Relaxed structures: AlIn2GaN2As2

A uniaxial stress strained AlIn2GaN2As2 along [010]. Positive strain is tensile. Indices refer to the conventional cell of the ordered crystal (P2). The atoms and the rest of the lattice relaxed, so that the only stress is the imposed one.

AlIn2GaN2As2 (P2), -1.6% uniaxial strain along [010], relaxed in PBE (VASP):
{"group": "P2", "cell": {"a": 5.339, "b": 5.265, "c": 5.433, "beta": 90.72}, "sites": [["Al", "1c", 0.5, 0.5767, 0], ["As", "2e", 0.2571, 0.2538, 0.218], ["Ga", "1a", 0, 0.9388, 0], ["In", "1b", 0, 0.5378, 0.5], ["In", "1d", 0.5, 0.9505, 0.5], ["N", "2e", 0.2543, 0.7443, 0.7889]]}

AlIn2GaN2As2 (P2), -0.8% uniaxial strain along [010], relaxed in PBE (VASP):
{"group": "P2", "cell": {"a": 5.324, "b": 5.308, "c": 5.416, "beta": 90.77}, "sites": [["Al", "1c", 0.5, 0.576, 0], ["As", "2e", 0.257, 0.254, 0.2177], ["Ga", "1a", 0, 0.9388, 0], ["In", "1b", 0, 0.5374, 0.5], ["In", "1d", 0.5, 0.9509, 0.5], ["N", "2e", 0.2544, 0.7444, 0.7887]]}

AlIn2GaN2As2 (P2), +0.8% uniaxial strain along [010], relaxed in PBE (VASP):
{"group": "P2", "cell": {"a": 5.293, "b": 5.393, "c": 5.382, "beta": 90.9}, "sites": [["Al", "1c", 0.5, 0.5753, 0], ["As", "2e", 0.2572, 0.2541, 0.2169], ["Ga", "1a", 0, 0.9386, 0], ["In", "1b", 0, 0.5365, 0.5], ["In", "1d", 0.5, 0.9515, 0.5], ["N", "2e", 0.2544, 0.7449, 0.7882]]}

AlIn2GaN2As2 (P2), +1.6% uniaxial strain along [010], relaxed in PBE (VASP):
{"group": "P2", "cell": {"a": 5.278, "b": 5.436, "c": 5.365, "beta": 90.95}, "sites": [["Al", "1c", 0.5, 0.5751, 0], ["As", "2e", 0.2573, 0.2542, 0.2164], ["Ga", "1a", 0, 0.9384, 0], ["In", "1b", 0, 0.5362, 0.5], ["In", "1d", 0.5, 0.9518, 0.5], ["N", "2e", 0.2544, 0.7451, 0.7879]]}

AlIn2GaN2As2 (P2), +1.6% uniaxial strain along [010], other dimensions held, relaxed in PBE (VASP):
{"group": "P2", "cell": {"a": 5.308, "b": 5.436, "c": 5.398, "beta": 90.85}, "sites": [["Al", "1c", 0.5, 0.5753, 0], ["As", "2e", 0.257, 0.254, 0.2168], ["Ga", "1a", 0, 0.9384, 0], ["In", "1b", 0, 0.5362, 0.5], ["In", "1d", 0.5, 0.9524, 0.5], ["N", "2e", 0.2548, 0.7448, 0.7884]]}
